Crystal record: La2Sc2O4SeS (Amm2)

This crystal was built from LaScO2Se (Cmcm) by replacing 50% of the Se by S in an ordered pattern.

HSE06: hybrid DFT (VASP), gave the structure
r2SCAN: meta-GGA DFT (VASP), relaxed for itself
SevenNet-0: machine-learned potential, relaxed for itself
r2SCAN+rVV10: meta-GGA DFT (VASP), at the HSE06 geometry

Computing times, on virtual CPUs of a shared AMD EPYC server
Method | k-points | One run
HSE06 (VASP) | 3×3×3 | 7.2 min on 16 CPUs
r2SCAN (VASP) | 5×5×5 | 3.7 min on 2 CPUs
r2SCAN+rVV10 (VASP) | 5×5×5 | 8.9 min on 1 CPU
MN15-L (VASP) | 5×5×5 | 14 min on 4 CPUs
MN12-SX (VASP) | 3×3×3 | 7.6 min on 12 CPUs
HSE06+BSE (VASP) | 5×5×5 | 23 min on 16 CPUs
SevenNet-0 | n/a | under 1 s on 1 CPU
One run is the wall time to compute the 10-atom cell from scratch, at fixed geometry with those k-points, plus any analysis of its bands, orbitals and charges, which differs between methods. Semilocal runs correct the energies, forces and stresses of HSE06 (VASP) for a coarse k-mesh, and a single run's time leaves them out. The time of a method with +BSE in its name includes its semilocal bands and screening, but not the run whose gap it borrows.

A machine-learned potential finds that this structure, once disturbed, distorts and gains at least 28 meV per atom. The formation energy's elemental references include the S8 molecule. The HSE06 k-mesh is coarse, which can put its gap about 0.05 eV off.

data_La2Sc2O4SeS
_symmetry_space_group_name_H-M 'Amm2'
_symmetry_Int_Tables_number 38
_cell_length_a 5.353
_cell_length_b 5.424
_cell_length_c 12.147
_cell_angle_alpha 90
_cell_angle_beta 90
_cell_angle_gamma 90
loop_
_atom_site_label
_atom_site_fract_x
_atom_site_fract_y
_atom_site_fract_z
O1 0.25 0.2627 0
Sc1 0.5 0 0.4304
Sc2 0 0 0.5697
S1 0.5 0 0.7501
Se1 0 0 0.2501
La1 0.5 0 0.1138
La2 0 0 0.8858

La has 4 O at 2.39 to 2.40, 2 S at 3.14 to 3.18 and 2 Se at 3.15 to 3.17 Å; Sc has 4 O at 2.04 Å.

Property | Method and value
Band gap (eV) | HSE06 gives 3.35, r2SCAN gives 2.77, r2SCAN+rVV10 gives 2.76
Formation energy (eV/atom) | HSE06 gives −3.198, r2SCAN gives −3.310, SevenNet-0 gives −3.021
Volume per atom (Å³) | HSE06 gives 17.63, r2SCAN gives 17.71, SevenNet-0 gives 17.89
Harmonic-mean electron mass (m_e) | r2SCAN gives 0.754

In HSE06 the gap is indirect. LDA in the program GPAW has no result, as it didn't converge within the allowed steps.

At 0 K, SevenNet-0 finds it unstable against strain.